Mg2CdZnSe2S2 (Amm2)

This crystal was modelled from Mg2CdZnTe4 (Amm2; itself made from MgCdTe2 by substitution) by replacing Te by Se, then replacing 50% of the Se by S in an ordered pattern.

How was it computed?
The geometry is from r2SCAN (our DFT code, 500 eV cutoff) under symmetry constraints. Values from the hybrid HSE06 (VASP) and PBEsol (our DFT code) follow a separate relaxation.

Computing times, on virtual CPUs of a shared AMD EPYC server
Method | k-points | One run
r2SCAN (our DFT code) | 6×4×4 | 66 s on 1 CPU
PBEsol (our DFT code) | 6×4×4 | 40 s on 1 CPU
r2SCAN+D3(BJ)-ATM (our DFT code) | 6×4×4 | 33 s on 1 CPU
OFR2 (VASP) | 6×4×4 | not given
DD-r2SCANH (our DFT code) | 4×2×2 | 82 s on 1 CPU
HSE06 (VASP) | 4×3×3 | not given
One run is the wall time to compute the 8-atom cell from scratch, at fixed geometry with those k-points, plus any analysis of its bands, orbitals and charges, which differs between methods. One run of DD-r2SCANH (our DFT code) leaves out the run for its permittivity. Semilocal runs correct the energies, forces and stresses of HSE06 (VASP) for a coarse k-mesh, and a single run's time leaves them out.

The formation energy's elemental references include the S8 molecule. The HSE06 k-mesh is coarse, which can put its gap about 0.05 eV off.

Where are the atoms?
The crystal is orthorhombic (Amm2). Its primitive cell in extended XYZ format, in Å:
8
Lattice="4.0846 0 0 0 4.1128 5.7653 0 -4.1128 5.7653" pbc="T T T"
Mg 2.042 2.041 8.567
Mg 2.042 -2.041 8.567
Zn 0 0 5.831
Cd 0 0 0.052
S 2.042 0 1.533
S 2.042 0 7.137
Se 0 -1.959 4.334
Se 0 1.959 4.334

What does the calculation predict?
Property | r2SCAN | HSE06 | PBEsol
Band gap (eV) | 2.38 | 2.86 | 1.73
Formation energy (eV/atom) | −1.185 | −1.130 | −0.973
Volume per atom (Å³) | 24.21 | 24.33 | 23.87
Mean static permittivity | 7.9 | n/a | 8.5
Bulk modulus (GPa) | n/a | n/a | 57
Harmonic-mean electron mass (m_e) | 0.205 | n/a | 0.170

In r2SCAN the gap is direct; the valence edge is mainly Se p and S p. The hybrid DD-r2SCANH in our DFT code disagrees on the band gap, giving 3.60 eV.

What is known of its stability?
At 0 K, r2SCAN finds no imaginary vibration at the zone centre. Its r2SCAN energy of mixing from Mg2CdZnSe4 and Mg2CdZnS4 in the Amm2 structure is +8 meV/atom.